Tetragonal BaGa4Al3 from first principles

The starting structure is a calculated one from the Alexandria database (agm003558940).

Method
The geometry is from r2SCAN (our DFT code, 500 eV cutoff) under symmetry constraints. Values from PBEsol (our DFT code), the machine-learned potential PET-OMAD-S and the hybrid HSE06 (our DFT code) follow a separate relaxation.

Computing times, on virtual CPUs of a shared AMD EPYC server
Method | k-points | One run
r2SCAN (our DFT code) | 8×8×5 | 46 s on 1 CPU
r2SCAN (GPAW) | 8×8×5 | not given
PBEsol (our DFT code) | 8×8×5 | 32 s on 1 CPU
r2SCAN+SOC (our DFT code) | 8×8×5 | 97 s on 1 CPU
MS-PBEl (VASP) | 8×8×5 | not given
HSE06 (our DFT code) | 8×8×5 | 44 s on 6 CPUs
PET-OMAD-S | n/a | under 1 s on 1 CPU
One run is the wall time to compute the 8-atom cell from scratch, at fixed geometry with those k-points, plus any analysis of its bands, orbitals and charges, which differs between methods.

HSE06 tends to make a metal's bands too wide and its moments too large, so a GGA is often nearer to measurement. The density of states is a broadened average over interpolated bands, and can be 20% or more from the value at the Fermi level itself.

Structure
The crystal is tetragonal (P4/mmm). Its primitive cell in extended XYZ format, in Å:
8
Lattice="4.7151 0 0 0 4.7151 0 0 0 7.7634" pbc="T T T"
Al 0 0 3.882
Al 2.358 2.358 1.339
Al 2.358 2.358 6.424
Ga 0 2.358 2.576
Ga 0 2.358 5.187
Ga 2.358 0 2.576
Ga 2.358 0 5.187
Ba 0 0 0

Properties
Method | Formation energy (eV/atom) | Bulk modulus (GPa) | Density of states within 0.4 eV of E_F (states/eV per atom) | Shear modulus (GPa)
r2SCAN | −0.255 | n/a | 0.27 | n/a
PBEsol | −0.236 | 58 | 0.30 | 36
PET-OMAD-S | −0.216 | 56 | n/a | 28
HSE06 | −0.244 | 56 | 0.25 | 37

Stability
At 0 K, PBEsol finds no imaginary vibration at the zone centre.